Computed properties of RhTeBr (C2/m)

The starting structure is a calculated one, made by putting other elements into a structure from the Materials Project or the Crystallography Open Database and relaxing it with the learned potential PET-OMat.

How was it computed?
Structure relaxed by HSE06+D3 in the program VASP. Also run on that structure: the hybrid HISS+SOC (our DFT code). Relaxed separately: r2SCAN+D3(BJ) (our DFT code).

Computing times, on virtual CPUs of a shared AMD EPYC server
Method | k-points | One run
HSE06+D3 (VASP) | 4×3×4 | not given
r2SCAN+D3(BJ) (our DFT code) | 6×4×6 | 46 s on 1 CPU
r2SCAN+D3(BJ)-ATM (our DFT code) | 6×4×6 | 40 s on 1 CPU
TASK (VASP) | 6×4×6 | not given
HISS+SOC (our DFT code) | 4×3×4 | 2.4 min on 4 CPUs
PBEsol+DMFT (w2dynamics) | 10×6×10 | not given
One run is the wall time to compute the 6-atom cell from scratch, at fixed geometry with those k-points, plus any analysis of its bands, orbitals and charges, which differs between methods. Semilocal runs correct the energies, forces and stresses of HSE06+D3 (VASP) and HISS+SOC (our DFT code) for a coarse k-mesh, and a single run's time leaves them out. DMFT's k-points and times are for primitive cells, which can have fewer atoms, and one run covers its bands and all the iterations of its loop.

The formation energy's elemental references include the Br2 molecule. HSE06+D3 (VASP): In tests on layered crystals, this functional mostly had a layer's own lattice within 1%, but put the layers 2 to 3% too far apart. HISS is a doubly range-separated hybrid on PBE, with exact exchange only at middle range. The HSE06+D3 k-mesh is coarse, which can put its gap about 0.05 eV off.

Where are the atoms?
The crystal is monoclinic (C2/m). Its primitive cell in fractional coordinates:
a, b, c = 3.72, 6.766, 6.996 Å; α, β, γ = 116.41°, 105.42°, 90°
Br 0.1303 0.4658 0.2605
Br 0.8697 0.5342 0.7395
Rh 0.25 0.251 0.5
Rh 0.75 0.749 0.5
Te 0.3592 0.0248 0.7184
Te 0.6408 0.9752 0.2816

What does the calculation predict?
Property | Method and value
Band gap (eV) | HSE06+D3 gives 1.55, r2SCAN+D3(BJ) gives 0.77, HISS+SOC gives 1.82
Formation energy (eV/atom) | r2SCAN+D3(BJ) gives −0.631
Volume per atom (Å³) | HSE06+D3 gives 25.10, r2SCAN+D3(BJ) gives 25.03
Harmonic-mean hole mass (m_e) | r2SCAN+D3(BJ) gives 0.99, HISS+SOC gives 1.52

The machine-learned potential PET-OMAD-S+D3(BJ) disagrees on the volume per atom, giving 22.20 Å³. Dynamical mean-field theory (PBEsol+DMFT in w2dynamics; U = 4.5 eV and J = 0.67 eV on Rh d; a static U of 3 eV on Br p and 2 eV on Te p) describes the paramagnet at 600 K. Such results depend on U and J, and a gap is typically 0.6 eV off. The paramagnet is an insulator, whose states are 49% Rh d just below the gap and 44% just above. It has a gap of about 0.8 eV and no large unscreened d moment.

What is known of its stability?
At 0 K, rVV10 in our DFT code finds no imaginary vibration at the zone centre.